Na3LiFe4Se8 (P1)

This crystal was derived from NaGaO2 (Pna21) by replacing 25% of the Na by Li in an ordered pattern, then replacing Ga by Fe, then replacing O by Se.

Method
We optimised the atoms and lattice with plane-wave PBE. We then ran the hybrid HSE06 and r2SCAN on the result.

Computing times, on virtual CPUs of a shared Intel Xeon (Granite Rapids) server
Method | k-points | One run
PBE | 4×3×4 | 1.7 min on 16 CPUs
r2SCAN | 4×3×4 | 3.1 min on 8 CPUs
HSE06 | 2×2×2 | 7.7 min on 6 CPUs
One run is the wall time to compute the 16-atom cell from scratch, at fixed geometry with those k-points, plus any analysis of its bands, orbitals and charges, which differs between methods.

Bulk Na3LiFe4Se8 was computed with one antiparallel order, which can lower its symmetry. At its relaxed geometry under PBE, the parallel order ends about 560 meV per magnetic atom higher, and no other order was tried.

Properties
Band gap (eV): PBE gives 0.51, HSE06 gives 2.18, r2SCAN gives 1.13
Formation energy (eV/atom): PBE gives −0.573
Volume per atom (Å³): PBE gives 26.07

In PBE the gap is direct; the valence edge is mainly Se p and Fe d; the conduction edge is mainly Fe d.

Structure
The crystal is triclinic, P1 (No. 1), with a = 6.734 Å, b = 7.000 Å, c = 8.849 Å, α = 89.7°, β = 89.9°, γ = 90.0°. Its sites are Se (0.152, 0.420, 0.584), (0.652, 0.540, 0.407), (0.652, 0.026, 0.099), (0.147, 0.980, 0.894), (0.082, 0.896, 0.353), (0.077, 0.392, 0.156), (0.576, 0.618, 0.835), (0.629, 0.120, 0.673); Li (0.010, 0.079, 0.617); Na (0.512, 0.416, 0.115), (0.511, 0.930, 0.400), (0.015, 0.584, 0.866); Fe (0.996, 0.066, 0.127), (0.494, 0.940, 0.874), (0.498, 0.426, 0.625), (0.996, 0.567, 0.375). Na has 4 Se at 2.88 to 2.98 Å; Li has 4 Se at 2.59 to 2.71 Å; Fe has 4 Se at 2.33 to 2.40 Å.